Relaxed structures: Hg3SeTe2

In Hg3SeTe2, every Hg atom was replaced by Mg, Zn or Pb. Each began in the structure of Hg3SeTe2, and the atoms and the lattice relaxed within its symmetry.

Pb3SeTe2 (P-3m1), held on the lattice of Hg3SeTe2, relaxed in PBEsol (VASP):
{"group": "P-3m1", "cell": {"a": 4.172, "c": 10.236}, "sites": [["Pb", "1a", 0, 0, 0], ["Pb", "2d", "1/3", "2/3", 0.3494], ["Se", "1b", 0, 0, 0.5], ["Te", "2d", "1/3", "2/3", 0.8254]]}
